Magnetic moments of CuFeC (Fdd2)

The starting structure is that of IrCuB (Fdd2), with Ir replaced by Fe, and B replaced by C.

VASP relaxed the atoms and the lattice in PBE, with PBE PAW potentials (C, Fe_pv, Cu), a 520 eV cutoff, Gaussian smearing of 0.1 eV and 6×6×6 k-points along the computed cell's own vectors. The spins are collinear and spin–orbit coupling is left out, so no moment has an orbital part. An atom's moment is the part within a sphere round it, so the atoms' moments needn't add up to the cell's.

Computing times, on virtual CPUs of a shared Intel Xeon server
Method | k-points | Work | Runs | Total CPU time
PBE (VASP) | 6×6×6 | 1 cell of 12 atoms, relaxed | 6 | 4 h
A total includes any relaxation, mostly from another method's geometry, and further runs for band edges, spin states, other properties or references, whose cells and meshes can differ.

The PBE formation energy is against the pure elements, each relaxed by the same method, and has no fitted corrections. In a test on known compounds, such values lay typically 0.05 eV per atom from measured enthalpies, and over 0.18 in one case of ten.

The crystal is orthorhombic, Fdd2 (No. 43), with a = 7.971 Å, b = 9.248 Å, c = 6.139 Å. These and the sites are of the conventional cell, and the computed one has 12 atoms.

Element | Site | Position | Spin moment in PBE (μB)
C | 16b | 0.1858, 0.0096, 0.2370 | 0.00
Fe | 16b | 0.2396, 0.1160, 0.4992 | 0.00
Cu | 16b | 0.0953, 0.3833, 0.1515 | 0.00

Property | Method and value
Net spin moment of the 12-atom cell | PBE gives 0.00 μB
Formation energy | PBE gives 0.224 eV/atom
Volume | PBE gives 9.43 Å³ per atom

In PBE the state given has no atom with a moment of 0.1 μB or more, and no gap or one of under 0.1 eV. Its spins started with sizes of 3 μB on Fe. The crystal was first relaxed from a start with parallel spins, and two other patterns of signs were then tried at that geometry. Both ended with much the same moments as the first. An order that wasn't tried may lie lower. The relaxation kept the symmetry of the atoms and their starting spins. Any distortions of under 0.02 Å were then averaged out.

As the formation energy is positive, the crystal is unstable against its elements in this method.